Computed properties of Ti6GaCd (P-6m2)

Ti6GaCd was modelled from Ti6GaPb (P-6m2; itself made from Ti3Ga by substitution) by replacing Pb by Cd.

Structure relaxed by PBE in a DFT program. Also run on that structure: r2SCAN+rVV10+SOC. Relaxed separately: the machine-learned potential PET-MAD-S 1.6.

Computing times, on virtual CPUs of a shared Intel Xeon (Granite Rapids) server
Method | k-points | One run
PBE | 8×8×8 | 69 s on 1 CPU
r2SCAN+rVV10+SOC | 8×8×8 | 7.9 min on 2 CPUs
PET-MAD-S 1.6 | n/a | under 1 s on 1 CPU
One run is the wall time to compute the 8-atom cell from scratch, at fixed geometry with those k-points, plus any analysis of its bands, orbitals and charges, which differs between methods.

The density of states is a broadened average over interpolated bands, and can be 20% or more from the value at the Fermi level itself.

Formation energy (eV/atom): PBE gives −0.125, PET-MAD-S 1.6 gives −0.157
Volume per atom (Å³): PBE gives 17.19, PET-MAD-S 1.6 gives 16.91
Bulk modulus (GPa): PET-MAD-S 1.6 gives 114
Density of states at E_F (states/eV per atom): PBE gives 1.16, r2SCAN+rVV10+SOC gives 1.05

It has no band gap in PBE, and the states at the Fermi level are mainly Ti d.

At 0 K, PET-MAD-S 1.6 finds no imaginary vibration in a supercell of 64 atoms.

{"space_group": "P-6m2 (No. 187)", "abc_angstrom": [5.791, 5.791, 4.736], "angles": [90, 90, 120], "sites": [["Ti", "3k", 0.1647, 0.3294, 0.5], ["Ti", "3j", 0.3413, 0.1706, 0], ["Ga", "1f", 0.6667, 0.3333, 0.5], ["Cd", "1c", 0.3333, 0.6667, 0]]}